Relaxed structures: Al3B5N8

In Al3B5N8, every B atom was replaced by Ga or In. Each began in the structure of Al3B5N8, and the atoms and the lattice relaxed within its symmetry.

Al3Ga5N8 (Pmm2), unstable to distortion according to a learned potential, relaxed in rev-vdW-DF2 (Quantum ESPRESSO):
{"group": "Pmm2", "cell": {"a": 4.576, "b": 6.626, "c": 5.738}, "sites": [["Al", "1c", 0.5, 0, 0.3329], ["Al", "2g", 0, 0.2492, 0.1685], ["Ga", "1a", 0, 0, 0.6645], ["Ga", "1b", 0, 0.5, 0.6652], ["Ga", "1d", 0.5, 0.5, 0.3308], ["Ga", "2h", 0.5, 0.2485, 0.8349], ["N", "1a", 0, 0, 0.3264], ["N", "1b", 0, 0.5, 0.3252], ["N", "1c", 0.5, 0, 0.6589], ["N", "1d", 0.5, 0.5, 0.6665], ["N", "2g", 0, 0.2496, 0.8404], ["N", "2h", 0.5, 0.2446, 0.1711]]}
